Orthorhombic CaLaCoCu from first principles

CaLaCoCu was built from CaLaIrCu (Amm2) by replacing Ir by Co.

Structure relaxed by r2SCAN in a DFT program. Relaxed separately: the hybrid HSE06, PBEsol and the machine-learned potential MACE-MPA-0.

Computing times, on virtual CPUs of a shared AMD EPYC server
Method | k-points | One run
r2SCAN | 9×9×9 | 78 s on 1 CPU
PBEsol | 9×9×9 | 41 s on 1 CPU
r2SCAN (second run) | 9×9×9 | 46 s on 1 CPU
HSE06 | 9×9×9 | 59 s on 8 CPUs
MACE-MPA-0 | n/a | under 1 s on 1 CPU
PBEsol+DMFT (w2dynamics) | 8×10×10 | not given
One run is the wall time to compute the 4-atom cell from scratch, at fixed geometry with those k-points, plus any analysis of its bands, orbitals and charges, which differs between methods. DMFT's k-points and times are for primitive cells, which can have fewer atoms, and one run covers its bands and all the iterations of its loop.

The properties listed below are for a state with no moment on Co. HSE06 tends to make a metal's bands too wide and its moments too large, so a GGA is often nearer to measurement. The density of states is a broadened average over interpolated bands, and can be 20% or more from the value at the Fermi level itself.

data_CaLaCoCu
_symmetry_space_group_name_H-M 'Amm2'
_symmetry_Int_Tables_number 38
_cell_length_a 3.946
_cell_length_b 4.016
_cell_length_c 11.433
_cell_angle_alpha 90
_cell_angle_beta 90
_cell_angle_gamma 90
loop_
_atom_site_label
_atom_site_fract_x
_atom_site_fract_y
_atom_site_fract_z
Ca1 0 0 0.9999
Cu1 0.5 0 0.4181
La1 0.5 0 0.7221
Co1 0 0 0.2915

Formation energy (eV/atom): r2SCAN gives 0.061, HSE06 gives 0.184, PBEsol gives −0.017, MACE-MPA-0 gives −0.057
Volume per atom (Å³): r2SCAN gives 22.65, HSE06 gives 22.90, PBEsol gives 21.64, MACE-MPA-0 gives 23.12
Bulk modulus (GPa): PBEsol gives 51, MACE-MPA-0 gives 43
Density of states at E_F (states/eV per atom): r2SCAN gives 0.72, HSE06 gives 0.60, PBEsol gives 0.75
Shear modulus (GPa): PBEsol gives 22, MACE-MPA-0 gives 19
Debye temperature from elasticity (K): PBEsol gives 231, MACE-MPA-0 gives 219
Highest phonon at Γ (cm⁻¹): r2SCAN gives 189, HSE06 gives 183, PBEsol gives 194, MACE-MPA-0 gives 179

It has no band gap in r2SCAN. It has none in HSE06 either. Dynamical mean-field theory (PBEsol+DMFT in w2dynamics; U = 7.3 eV and J = 0.88 eV on Co d; no 4f states) describes the paramagnet at 600 K. Such results depend on U and J. The paramagnet is a Fermi liquid. It has a mass enhancement of 1.3 and no large unscreened d moment.

At 0 K, r2SCAN finds no imaginary vibration at the zone centre, though HSE06 finds almost no stiffness against one strain. In r2SCAN it is unstable against its elements.